Relaxed structures: SrMgSb

Hydrostatic pressure was applied to SrMgSb. The atoms and the lattice relaxed at each pressure.

SrMgSb (I4/mmm), relaxed in PBEsol+D3 (GPAW):
{"group": "I4/mmm", "cell": {"a": 4.528, "c": 16.453}, "sites": [["Mg", "4c", 0, 0.5, 0], ["Sb", "4e", 0, 0, 0.374], ["Sr", "4e", 0, 0, 0.1689]]}

SrMgSb (I4/mmm), at 2 GPa, relaxed in r2SCAN (our DFT code):
{"group": "I4/mmm", "cell": {"a": 4.544, "c": 16.514}, "sites": [["Mg", "4c", 0, 0.5, 0], ["Sb", "4e", 0, 0, 0.3746], ["Sr", "4e", 0, 0, 0.1685]]}

SrMgSb (I4/mmm), at 2 GPa, relaxed in PBEsol (VASP):
{"group": "I4/mmm", "cell": {"a": 4.5, "c": 16.344}, "sites": [["Mg", "4c", 0, 0.5, 0], ["Sb", "4e", 0, 0, 0.3742], ["Sr", "4e", 0, 0, 0.1692]]}

SrMgSb (I4/mmm), at 2 GPa, relaxed in SOGGA (VASP):
{"group": "I4/mmm", "cell": {"a": 4.489, "c": 16.305}, "sites": [["Mg", "4c", 0, 0.5, 0], ["Sb", "4e", 0, 0, 0.3745], ["Sr", "4e", 0, 0, 0.1696]]}

SrMgSb (I4/mmm), at 2 GPa, relaxed in HSE06 (VASP):
{"group": "I4/mmm", "cell": {"a": 4.535, "c": 16.489}, "sites": [["Mg", "4c", 0, 0.5, 0], ["Sb", "4e", 0, 0, 0.3745], ["Sr", "4e", 0, 0, 0.1684]]}

SrMgSb (I4/mmm), at 4 GPa, relaxed in r2SCAN (our DFT code):
{"group": "I4/mmm", "cell": {"a": 4.489, "c": 16.293}, "sites": [["Mg", "4c", 0, 0.5, 0], ["Sb", "4e", 0, 0, 0.3745], ["Sr", "4e", 0, 0, 0.169]]}

SrMgSb (I4/mmm), at 4 GPa, relaxed in PBEsol (VASP):
{"group": "I4/mmm", "cell": {"a": 4.446, "c": 16.129}, "sites": [["Mg", "4c", 0, 0.5, 0], ["Sb", "4e", 0, 0, 0.3742], ["Sr", "4e", 0, 0, 0.1697]]}

SrMgSb (I4/mmm), at 4 GPa, relaxed in SOGGA (VASP):
{"group": "I4/mmm", "cell": {"a": 4.435, "c": 16.097}, "sites": [["Mg", "4c", 0, 0.5, 0], ["Sb", "4e", 0, 0, 0.3744], ["Sr", "4e", 0, 0, 0.1701]]}

SrMgSb (I4/mmm), at 4 GPa, relaxed in HSE06 (VASP):
{"group": "I4/mmm", "cell": {"a": 4.481, "c": 16.272}, "sites": [["Mg", "4c", 0, 0.5, 0], ["Sb", "4e", 0, 0, 0.3743], ["Sr", "4e", 0, 0, 0.1688]]}

SrMgSb (I4/mmm), at 8 GPa, relaxed in r2SCAN (our DFT code):
{"group": "I4/mmm", "cell": {"a": 4.398, "c": 15.944}, "sites": [["Mg", "4c", 0, 0.5, 0], ["Sb", "4e", 0, 0, 0.3746], ["Sr", "4e", 0, 0, 0.17]]}

SrMgSb (I4/mmm), at 8 GPa, relaxed in PBEsol (VASP):
{"group": "I4/mmm", "cell": {"a": 4.357, "c": 15.797}, "sites": [["Mg", "4c", 0, 0.5, 0], ["Sb", "4e", 0, 0, 0.3741], ["Sr", "4e", 0, 0, 0.1704]]}

SrMgSb (I4/mmm), at 8 GPa, relaxed in SOGGA (VASP):
{"group": "I4/mmm", "cell": {"a": 4.348, "c": 15.772}, "sites": [["Mg", "4c", 0, 0.5, 0], ["Sb", "4e", 0, 0, 0.3742], ["Sr", "4e", 0, 0, 0.1707]]}

SrMgSb (I4/mmm), at 8 GPa, relaxed in PBEsol+D3 (GPAW):
{"group": "I4/mmm", "cell": {"a": 4.324, "c": 15.651}, "sites": [["Mg", "4c", 0, 0.5, 0], ["Sb", "4e", 0, 0, 0.3739], ["Sr", "4e", 0, 0, 0.1706]]}

SrMgSb (I4/mmm), at 8 GPa, relaxed in HSE06 (VASP):
{"group": "I4/mmm", "cell": {"a": 4.392, "c": 15.938}, "sites": [["Mg", "4c", 0, 0.5, 0], ["Sb", "4e", 0, 0, 0.3744], ["Sr", "4e", 0, 0, 0.1695]]}
